Relaxed structures: Nb3Te2

In Nb3Te2, one Te atom in 10 was replaced by P, S or I. All runs used one cell of 25 atoms, in which the atoms and the lattice relaxed.

Nb3Te2 (I4/mmm), relaxed in BEEF-vdW (VASP):
{"group": "I4/mmm", "cell": {"a": 3.52, "c": 18.854}, "sites": [["Nb", "2a", 0, 0, 0], ["Nb", "4e", 0, 0, 0.4203], ["Te", "4e", 0, 0, 0.1599]]}

P substituting for Te in Nb3Te2 (I4/mmm), 1 in 10, relaxed in r2SCAN+D3(BJ) (VASP):
{"group": "I4", "cell": {"a": 7.774, "c": 18.05}, "sites": [["Nb", "2a", 0, 0, 0.0145], ["Nb", "2a", 0, 0, 0.1813], ["Nb", "2a", 0, 0, 0.6038], ["Nb", "8c", 0.0976, 0.7086, 0.5134], ["Nb", "8c", 0.0996, 0.6992, 0.6837], ["Nb", "8c", 0.0997, 0.6984, 0.0986], ["P", "2a", 0, 0, 0.4604], ["Te", "2a", 0, 0, 0.7665], ["Te", "8c", 0.0998, 0.6981, 0.9334], ["Te", "8c", 0.0999, 0.7016, 0.2643]]}

P substituting for Te in Nb3Te2 (I4/mmm), 1 in 10, relaxed in rev-vdW-DF2 (VASP):
{"group": "I4", "cell": {"a": 7.785, "c": 18.112}, "sites": [["Nb", "2a", 0, 0, 0.0154], ["Nb", "2a", 0, 0, 0.1805], ["Nb", "2a", 0, 0, 0.6037], ["Nb", "8c", 0.0976, 0.7081, 0.5143], ["Nb", "8c", 0.0996, 0.6991, 0.6828], ["Nb", "8c", 0.0996, 0.6986, 0.0986], ["P", "2a", 0, 0, 0.4597], ["Te", "2a", 0, 0, 0.767], ["Te", "8c", 0.0999, 0.7016, 0.2649], ["Te", "8c", 0.1005, 0.6979, 0.9329]]}

P substituting for Te in Nb3Te2 (I4/mmm), 1 in 10, relaxed in BEEF-vdW (VASP):
{"group": "I4", "cell": {"a": 7.832, "c": 18.744}, "sites": [["Nb", "2a", 0, 0, 0.0175], ["Nb", "2a", 0, 0, 0.1779], ["Nb", "2a", 0, 0, 0.6041], ["Nb", "8c", 0.0974, 0.7084, 0.5168], ["Nb", "8c", 0.0996, 0.6985, 0.0985], ["Nb", "8c", 0.0998, 0.6992, 0.6805], ["P", "2a", 0, 0, 0.4652], ["Te", "2a", 0, 0, 0.7628], ["Te", "8c", 0.1, 0.7012, 0.26], ["Te", "8c", 0.1004, 0.6979, 0.9373]]}

S substituting for Te in Nb3Te2 (I4/mmm), 1 in 10, relaxed in r2SCAN+D3(BJ) (VASP):
{"group": "I4", "cell": {"a": 7.771, "c": 18.119}, "sites": [["Nb", "2a", 0, 0, 0.0149], ["Nb", "2a", 0, 0, 0.1818], ["Nb", "2a", 0, 0, 0.6024], ["Nb", "8c", 0.0979, 0.7075, 0.5147], ["Nb", "8c", 0.0997, 0.6992, 0.6828], ["Nb", "8c", 0.1, 0.6993, 0.0987], ["S", "2a", 0, 0, 0.4605], ["Te", "2a", 0, 0, 0.7649], ["Te", "8c", 0.1001, 0.7015, 0.2638], ["Te", "8c", 0.101, 0.6978, 0.934]]}

S substituting for Te in Nb3Te2 (I4/mmm), 1 in 10, relaxed in rev-vdW-DF2 (VASP):
{"group": "I4", "cell": {"a": 7.779, "c": 18.216}, "sites": [["Nb", "2a", 0, 0, 0.0158], ["Nb", "2a", 0, 0, 0.1805], ["Nb", "2a", 0, 0, 0.6025], ["Nb", "8c", 0.0979, 0.7073, 0.5158], ["Nb", "8c", 0.0997, 0.6989, 0.6817], ["Nb", "8c", 0.0998, 0.6994, 0.0987], ["S", "2a", 0, 0, 0.4608], ["Te", "2a", 0, 0, 0.7652], ["Te", "8c", 0.1002, 0.7013, 0.2643], ["Te", "8c", 0.1015, 0.6978, 0.9334]]}

S substituting for Te in Nb3Te2 (I4/mmm), 1 in 10, relaxed in BEEF-vdW (VASP):
{"group": "I4", "cell": {"a": 7.827, "c": 18.805}, "sites": [["Nb", "2a", 0, 0, 0.0179], ["Nb", "2a", 0, 0, 0.1784], ["Nb", "2a", 0, 0, 0.6025], ["Nb", "8c", 0.0979, 0.7072, 0.518], ["Nb", "8c", 0.0997, 0.699, 0.6796], ["Nb", "8c", 0.0998, 0.6993, 0.0987], ["S", "2a", 0, 0, 0.4648], ["Te", "2a", 0, 0, 0.761], ["Te", "8c", 0.1003, 0.7009, 0.2598], ["Te", "8c", 0.1014, 0.6978, 0.9377]]}

I substituting for Te in Nb3Te2 (I4/mmm), 1 in 10, relaxed in r2SCAN+D3(BJ) (VASP):
{"group": "I4", "cell": {"a": 7.82, "c": 18.272}, "sites": [["I", "2a", 0, 0, 0.4337], ["Nb", "2a", 0, 0, 0.0175], ["Nb", "2a", 0, 0, 0.1827], ["Nb", "2a", 0, 0, 0.5992], ["Nb", "8c", 0.0996, 0.7007, 0.1002], ["Nb", "8c", 0.1001, 0.6999, 0.6817], ["Nb", "8c", 0.1005, 0.6986, 0.519], ["Te", "2a", 0, 0, 0.7624], ["Te", "8c", 0.0992, 0.7005, 0.9372], ["Te", "8c", 0.1002, 0.6994, 0.263]]}

I substituting for Te in Nb3Te2 (I4/mmm), 1 in 10, relaxed in rev-vdW-DF2 (VASP):
{"group": "I4", "cell": {"a": 7.83, "c": 18.329}, "sites": [["I", "2a", 0, 0, 0.4329], ["Nb", "2a", 0, 0, 0.0184], ["Nb", "2a", 0, 0, 0.1818], ["Nb", "2a", 0, 0, 0.5993], ["Nb", "8c", 0.0996, 0.7005, 0.1002], ["Nb", "8c", 0.1002, 0.7, 0.6809], ["Nb", "8c", 0.1004, 0.6991, 0.5198], ["Te", "2a", 0, 0, 0.7633], ["Te", "8c", 0.099, 0.7004, 0.9366], ["Te", "8c", 0.1002, 0.6994, 0.2636]]}

I substituting for Te in Nb3Te2 (I4/mmm), 1 in 10, relaxed in BEEF-vdW (VASP):
{"group": "I4", "cell": {"a": 7.882, "c": 18.886}, "sites": [["I", "2a", 0, 0, 0.4361], ["Nb", "2a", 0, 0, 0.0203], ["Nb", "2a", 0, 0, 0.1801], ["Nb", "2a", 0, 0, 0.5993], ["Nb", "8c", 0.0996, 0.7005, 0.1002], ["Nb", "8c", 0.1002, 0.7, 0.6792], ["Nb", "8c", 0.1005, 0.6991, 0.5217], ["Te", "2a", 0, 0, 0.7592], ["Te", "8c", 0.0987, 0.7005, 0.9407], ["Te", "8c", 0.1002, 0.6994, 0.2595]]}
